Relaxed structures: Co3NiSi4

In Co3NiSi4, every Co atom was replaced by V, Ru or Ir. Each began in the structure of Co3NiSi4, and the atoms and the lattice relaxed within its symmetry.

Ru3NiSi4 (R3), held on the lattice of Co3NiSi4, relaxed in PBEsol (Quantum ESPRESSO):
{"group": "R3", "cell": {"a": 6.211, "c": 7.644}, "sites": [["Ni", "3a", 0, 0, 0.3497], ["Ru", "9b", 0.0884, 0.6922, 0.5507], ["Si", "3a", 0, 0, 0.6542], ["Si", "9b", 0.0426, 0.2773, 0.1147]]}
